Relaxed structures: HfPd2Te6

In HfPd2Te6, one Pd atom in 8 was replaced by Mo, Sn or Pt. All runs used one cell of 36 atoms, in which the atoms and the lattice relaxed.

HfPd2Te6 (P-3m1), relaxed in r2SCAN+D3(BJ)-ATM (our DFT code):
{"group": "P-3m1", "cell": {"a": 4.019, "c": 17.552}, "sites": [["Hf", "1b", 0, 0, 0.5], ["Pd", "2c", 0, 0, 0.1492], ["Te", "2d", "1/3", "2/3", 0.2275], ["Te", "2d", "1/3", "2/3", 0.5983], ["Te", "2d", "1/3", "2/3", 0.9285]]}

HfPd2Te6 (P-3m1), relaxed in rev-vdW-DF2 (CP2K):
{"group": "P-3m1", "cell": {"a": 4.051, "c": 17.771}, "sites": [["Hf", "1b", 0, 0, 0.5], ["Pd", "2c", 0, 0, 0.1526], ["Te", "2d", "1/3", "2/3", 0.2321], ["Te", "2d", "1/3", "2/3", 0.5977], ["Te", "2d", "1/3", "2/3", 0.9269]]}

Mo substituting for Pd in HfPd2Te6 (P-3m1), 1 in 8, relaxed in r2SCAN+D3(BJ) (our DFT code):
{"group": "P3m1", "cell": {"a": 7.993, "c": 17.626}, "sites": [["Hf", "1a", 0, 0, 0.4997], ["Hf", "3d", 0, 0.5, 0.4986], ["Mo", "1a", 0, 0, 0.8421], ["Pd", "1a", 0, 0, 0.15], ["Pd", "3d", 0, 0.5, 0.1513], ["Pd", "3d", 0.5004, 0.0008, 0.8511], ["Te", "1b", "1/3", "2/3", 0.2297], ["Te", "1b", "1/3", "2/3", 0.5954], ["Te", "1b", "1/3", "2/3", 0.9279], ["Te", "1c", "2/3", "1/3", 0.0762], ["Te", "1c", "2/3", "1/3", 0.4003], ["Te", "1c", "2/3", "1/3", 0.7734], ["Te", "3d", 0.166, 0.3321, 0.4008], ["Te", "3d", 0.1661, 0.3321, 0.769], ["Te", "3d", 0.1665, 0.3329, 0.0717], ["Te", "3d", 0.3293, 0.1646, 0.933], ["Te", "3d", 0.3322, 0.1661, 0.2286], ["Te", "3d", 0.3347, 0.1674, 0.5978]]}

Mo substituting for Pd in HfPd2Te6 (P-3m1), 1 in 8, relaxed in rVV10 (our DFT code):
{"group": "P3m1", "cell": {"a": 8.134, "c": 17.855}, "sites": [["Hf", "1a", 0, 0, 0.4998], ["Hf", "3d", 0, 0.5, 0.4985], ["Mo", "1a", 0, 0, 0.8393], ["Pd", "1a", 0, 0, 0.1528], ["Pd", "3d", 0.5003, 0.0005, 0.1542], ["Pd", "3d", 0.5004, 0.0008, 0.8482], ["Te", "1b", "1/3", "2/3", 0.2331], ["Te", "1b", "1/3", "2/3", 0.5953], ["Te", "1b", "1/3", "2/3", 0.9265], ["Te", "1c", "2/3", "1/3", 0.0775], ["Te", "1c", "2/3", "1/3", 0.4004], ["Te", "1c", "2/3", "1/3", 0.7695], ["Te", "3d", 0.1651, 0.3303, 0.7653], ["Te", "3d", 0.166, 0.3321, 0.4009], ["Te", "3d", 0.1665, 0.333, 0.0733], ["Te", "3d", 0.3283, 0.1642, 0.9314], ["Te", "3d", 0.3319, 0.1659, 0.2326], ["Te", "3d", 0.3349, 0.1675, 0.5976]]}

Mo substituting for Pd in HfPd2Te6 (P-3m1), 1 in 8, relaxed in HSE06+D3(BJ) (our DFT code):
{"group": "P3m1", "cell": {"a": 7.861, "c": 16.727}, "sites": [["Hf", "1a", 0, 0, 0.4992], ["Hf", "3d", 0.5001, 0.0002, 0.498], ["Mo", "1a", 0, 0, 0.8435], ["Pd", "1a", 0, 0, 0.1528], ["Pd", "3d", 0.0014, 0.5007, 0.1543], ["Pd", "3d", 0.5003, 0.0005, 0.8485], ["Te", "1b", "1/3", "2/3", 0.2364], ["Te", "1b", "1/3", "2/3", 0.5999], ["Te", "1b", "1/3", "2/3", 0.9287], ["Te", "1c", "2/3", "1/3", 0.076], ["Te", "1c", "2/3", "1/3", 0.3936], ["Te", "1c", "2/3", "1/3", 0.7675], ["Te", "3d", 0.1653, 0.3307, 0.7632], ["Te", "3d", 0.166, 0.3321, 0.3938], ["Te", "3d", 0.1668, 0.3337, 0.0712], ["Te", "3d", 0.3305, 0.1652, 0.9339], ["Te", "3d", 0.333, 0.1665, 0.2343], ["Te", "3d", 0.3346, 0.1673, 0.6036]]}

Sn substituting for Pd in HfPd2Te6 (P-3m1), 1 in 8, relaxed in r2SCAN+D3(BJ) (our DFT code):
{"group": "P3m1", "cell": {"a": 8.044, "c": 17.721}, "sites": [["Hf", "1a", 0, 0, 0.4963], ["Hf", "3d", 0.5004, 0.0008, 0.4956], ["Pd", "1a", 0, 0, 0.1505], ["Pd", "3d", 0.0006, 0.5003, 0.8537], ["Pd", "3d", 0.0032, 0.5016, 0.1528], ["Sn", "1a", 0, 0, 0.8458], ["Te", "1b", "1/3", "2/3", 0.2317], ["Te", "1b", "1/3", "2/3", 0.5903], ["Te", "1b", "1/3", "2/3", 0.9325], ["Te", "1c", "2/3", "1/3", 0.0783], ["Te", "1c", "2/3", "1/3", 0.3978], ["Te", "1c", "2/3", "1/3", 0.7757], ["Te", "3d", 0.1664, 0.3328, 0.3987], ["Te", "3d", 0.1672, 0.3344, 0.0739], ["Te", "3d", 0.1797, 0.3593, 0.767], ["Te", "3d", 0.3327, 0.1663, 0.228], ["Te", "3d", 0.3338, 0.1669, 0.5935], ["Te", "3d", 0.3517, 0.1758, 0.9372]]}

Sn substituting for Pd in HfPd2Te6 (P-3m1), 1 in 8, relaxed in rVV10 (our DFT code):
{"group": "P3m1", "cell": {"a": 8.195, "c": 17.85}, "sites": [["Hf", "1a", 0, 0, 0.4971], ["Hf", "3d", 0.5007, 0.0014, 0.4962], ["Pd", "1a", 0, 0, 0.1535], ["Pd", "3d", 0.0006, 0.5003, 0.85], ["Pd", "3d", 0.0033, 0.5017, 0.1558], ["Sn", "1a", 0, 0, 0.8424], ["Te", "1b", "1/3", "2/3", 0.2357], ["Te", "1b", "1/3", "2/3", 0.5905], ["Te", "1b", "1/3", "2/3", 0.9303], ["Te", "1c", "2/3", "1/3", 0.0794], ["Te", "1c", "2/3", "1/3", 0.3978], ["Te", "1c", "2/3", "1/3", 0.7708], ["Te", "3d", 0.1663, 0.3326, 0.3991], ["Te", "3d", 0.1672, 0.3344, 0.0754], ["Te", "3d", 0.1804, 0.3607, 0.7621], ["Te", "3d", 0.3326, 0.1663, 0.232], ["Te", "3d", 0.3339, 0.167, 0.5946], ["Te", "3d", 0.3534, 0.1767, 0.9357]]}

Sn substituting for Pd in HfPd2Te6 (P-3m1), 1 in 8, relaxed in HSE06+D3(BJ) (our DFT code):
{"group": "P3m1", "cell": {"a": 7.924, "c": 16.772}, "sites": [["Hf", "1a", 0, 0, 0.4971], ["Hf", "3d", 0.5009, 0.0018, 0.4957], ["Pd", "1a", 0, 0, 0.1535], ["Pd", "3d", 0.0007, 0.5004, 0.8508], ["Pd", "3d", 0.0038, 0.5019, 0.1554], ["Sn", "1a", 0, 0, 0.8428], ["Te", "1b", "1/3", "2/3", 0.2376], ["Te", "1b", "1/3", "2/3", 0.5946], ["Te", "1b", "1/3", "2/3", 0.9331], ["Te", "1c", "2/3", "1/3", 0.0786], ["Te", "1c", "2/3", "1/3", 0.3914], ["Te", "1c", "2/3", "1/3", 0.7696], ["Te", "3d", 0.1662, 0.3325, 0.3928], ["Te", "3d", 0.1669, 0.3338, 0.0732], ["Te", "3d", 0.1797, 0.3595, 0.7607], ["Te", "3d", 0.3334, 0.1667, 0.2338], ["Te", "3d", 0.334, 0.167, 0.6005], ["Te", "3d", 0.3508, 0.1754, 0.9378]]}

Pt substituting for Pd in HfPd2Te6 (P-3m1), 1 in 8, relaxed in r2SCAN+D3(BJ) (our DFT code):
{"group": "P3m1", "cell": {"a": 8.028, "c": 17.42}, "sites": [["Hf", "1a", 0, 0, 0.4999], ["Hf", "3d", 0.5, 0.0001, 0.4999], ["Pd", "1a", 0, 0, 0.1497], ["Pd", "3d", 0.0003, 0.5001, 0.8498], ["Pd", "3d", 0.5003, 0.0006, 0.1502], ["Pt", "1a", 0, 0, 0.8503], ["Te", "1b", "1/3", "2/3", 0.2287], ["Te", "1b", "1/3", "2/3", 0.599], ["Te", "1b", "1/3", "2/3", 0.928], ["Te", "1c", "2/3", "1/3", 0.0734], ["Te", "1c", "2/3", "1/3", 0.4008], ["Te", "1c", "2/3", "1/3", 0.7714], ["Te", "3d", 0.1656, 0.3312, 0.771], ["Te", "3d", 0.1666, 0.3333, 0.4009], ["Te", "3d", 0.1667, 0.3334, 0.0716], ["Te", "3d", 0.3321, 0.1661, 0.9283], ["Te", "3d", 0.3322, 0.1661, 0.229], ["Te", "3d", 0.3334, 0.1667, 0.5989]]}

Pt substituting for Pd in HfPd2Te6 (P-3m1), 1 in 8, relaxed in rVV10 (our DFT code):
{"group": "P3m1", "cell": {"a": 8.179, "c": 17.569}, "sites": [["Hf", "1a", 0, 0, 0.5], ["Hf", "3d", 0.5001, 0.0002, 0.5001], ["Pd", "1a", 0, 0, 0.1528], ["Pd", "3d", 0.0002, 0.5001, 0.8467], ["Pd", "3d", 0.5003, 0.0006, 0.1532], ["Pt", "1a", 0, 0, 0.847], ["Te", "1b", "1/3", "2/3", 0.2324], ["Te", "1b", "1/3", "2/3", 0.5993], ["Te", "1b", "1/3", "2/3", 0.9265], ["Te", "1c", "2/3", "1/3", 0.0748], ["Te", "1c", "2/3", "1/3", 0.4008], ["Te", "1c", "2/3", "1/3", 0.7673], ["Te", "3d", 0.1658, 0.3315, 0.7669], ["Te", "3d", 0.1667, 0.3333, 0.0731], ["Te", "3d", 0.1667, 0.3334, 0.4009], ["Te", "3d", 0.3322, 0.1661, 0.9267], ["Te", "3d", 0.3323, 0.1661, 0.2329], ["Te", "3d", 0.3333, 0.1667, 0.5993]]}

Pt substituting for Pd in HfPd2Te6 (P-3m1), 1 in 8, relaxed in r2SCAN+D3(BJ)-ATM (our DFT code):
{"group": "P3m1", "cell": {"a": 8.037, "c": 17.599}, "sites": [["Hf", "1a", 0, 0, 0.5], ["Hf", "3d", 0.5001, 0.0001, 0.5], ["Pd", "1a", 0, 0, 0.149], ["Pd", "3d", 0.0003, 0.5001, 0.8505], ["Pd", "3d", 0.5003, 0.0006, 0.1495], ["Pt", "1a", 0, 0, 0.8511], ["Te", "1b", "1/3", "2/3", 0.2272], ["Te", "1b", "1/3", "2/3", 0.5981], ["Te", "1b", "1/3", "2/3", 0.9278], ["Te", "1c", "2/3", "1/3", 0.0734], ["Te", "1c", "2/3", "1/3", 0.4018], ["Te", "1c", "2/3", "1/3", 0.7727], ["Te", "3d", 0.1655, 0.3309, 0.7723], ["Te", "3d", 0.1667, 0.3333, 0.0716], ["Te", "3d", 0.1667, 0.3334, 0.402], ["Te", "3d", 0.3321, 0.166, 0.9282], ["Te", "3d", 0.3322, 0.1661, 0.2276], ["Te", "3d", 0.3333, 0.1667, 0.598]]}

Pt substituting for Pd in HfPd2Te6 (P-3m1), 1 in 8, relaxed in HSE06+D3(BJ) (our DFT code):
{"group": "P3m1", "cell": {"a": 7.914, "c": 16.442}, "sites": [["Hf", "1a", 0, 0, 0.4999], ["Hf", "3d", 0.5001, 0.0002, 0.4999], ["Pd", "1a", 0, 0, 0.1523], ["Pd", "3d", 0.0002, 0.5001, 0.8477], ["Pd", "3d", 0.5, 0, 0.1524], ["Pt", "1a", 0, 0, 0.8477], ["Te", "1b", "1/3", "2/3", 0.2344], ["Te", "1b", "1/3", "2/3", 0.6051], ["Te", "1b", "1/3", "2/3", 0.9291], ["Te", "1c", "2/3", "1/3", 0.0721], ["Te", "1c", "2/3", "1/3", 0.3943], ["Te", "1c", "2/3", "1/3", 0.766], ["Te", "3d", 0.1664, 0.3328, 0.7654], ["Te", "3d", 0.1666, 0.3332, 0.0707], ["Te", "3d", 0.1667, 0.3334, 0.3942], ["Te", "3d", 0.3329, 0.1664, 0.9294], ["Te", "3d", 0.3331, 0.1666, 0.2343], ["Te", "3d", 0.3332, 0.1666, 0.6056]]}

Pt substituting for Pd in HfPd2Te6 (P-3m1), 1 in 8, relaxed in rev-vdW-DF2 (CP2K):
{"group": "P3m1", "cell": {"a": 8.101, "c": 17.793}, "sites": [["Hf", "1a", 0, 0, 0.5], ["Hf", "3d", 0.5001, 0.0002, 0.5], ["Pd", "1a", 0, 0, 0.1523], ["Pd", "3d", 0.0002, 0.5001, 0.8471], ["Pd", "3d", 0.5003, 0.0007, 0.1528], ["Pt", "1a", 0, 0, 0.8479], ["Te", "1b", "1/3", "2/3", 0.2318], ["Te", "1b", "1/3", "2/3", 0.5977], ["Te", "1b", "1/3", "2/3", 0.9264], ["Te", "1c", "2/3", "1/3", 0.0746], ["Te", "1c", "2/3", "1/3", 0.4023], ["Te", "1c", "2/3", "1/3", 0.7678], ["Te", "3d", 0.1655, 0.331, 0.7676], ["Te", "3d", 0.1667, 0.3334, 0.0732], ["Te", "3d", 0.1668, 0.3336, 0.4024], ["Te", "3d", 0.3321, 0.1661, 0.2324], ["Te", "3d", 0.3324, 0.1662, 0.9267], ["Te", "3d", 0.3333, 0.1666, 0.5976]]}
